Computed properties of LaAg2HgSi (I4mm)

LaAg2HgSi was built from LaZn3Si (I4mm) by replacing 33.3% of the Zn by Hg in an ordered pattern, then replacing Zn by Ag.

How was it computed?
We optimised the atoms and lattice with plane-wave r2SCAN in our DFT code, keeping the symmetry. For comparison we relaxed it with PBEsol (our DFT code), the machine-learned potential PET-OMat-S and the hybrid HISS (our DFT code).

Computing times, on virtual CPUs of a shared Intel Xeon server
Method | k-points | One run
r2SCAN (our DFT code) | 9×9×9 | 97 s on 1 CPU
PBEsol (our DFT code) | 9×9×9 | 79 s on 1 CPU
r2SCAN+SOC (our DFT code) | 9×9×9 | 3 min on 2 CPUs
HISS (our DFT code) | 7×7×7 | 2.4 min on 4 CPUs
HSE06 (our DFT code) | 7×7×7 | 2.6 min on 4 CPUs
PET-OMat-S | n/a | under 1 s on 1 CPU
One run is the wall time to compute the 5-atom cell from scratch, at fixed geometry with those k-points, plus any analysis of its bands, orbitals and charges, which differs between methods.

HISS tends to make a metal's bands too wide and its moments too large, so a GGA is often nearer to measurement. HISS is a doubly range-separated hybrid on PBE, with exact exchange only at middle range. The density of states is a broadened average over interpolated bands, and can be 20% or more from the value at the Fermi level itself.

Where are the atoms?
The crystal is tetragonal (I4mm). Its primitive cell in extended XYZ format, in Å:
5
Lattice="-2.2243 2.2243 -5.5487 -2.2243 -2.2243 -5.5487 -4.4485 0 0" pbc="T T T"
Si -4.449 0 -4.242
Hg -4.449 0 -6.792
Ag -2.224 0 -2.972
Ag -6.673 0 -8.521
La -4.449 0 -11.042

What is known of its stability?
At 0 K, r2SCAN finds no imaginary vibration at the zone centre.

What does the calculation predict?
Property | Method and value
Formation energy (eV/atom) | r2SCAN gives −0.352, PBEsol gives −0.374, PET-OMat-S gives −0.310
Volume per atom (Å³) | r2SCAN gives 21.96, PBEsol gives 21.21, PET-OMat-S gives 22.36, HISS gives 22.14
Bulk modulus (GPa) | PBEsol gives 91, PET-OMat-S gives 70
Density of states at E_F (states/eV per atom) | r2SCAN gives 0.40, PBEsol gives 0.45, HISS gives 0.33
Highest phonon at Γ (cm⁻¹) | r2SCAN gives 280, PBEsol gives 297, PET-OMat-S gives 258

It has no band gap in r2SCAN. It has none in HISS or HSE06 either. Local-orbital PBEsol in the program CP2K has no result, as it failed a test of convergence.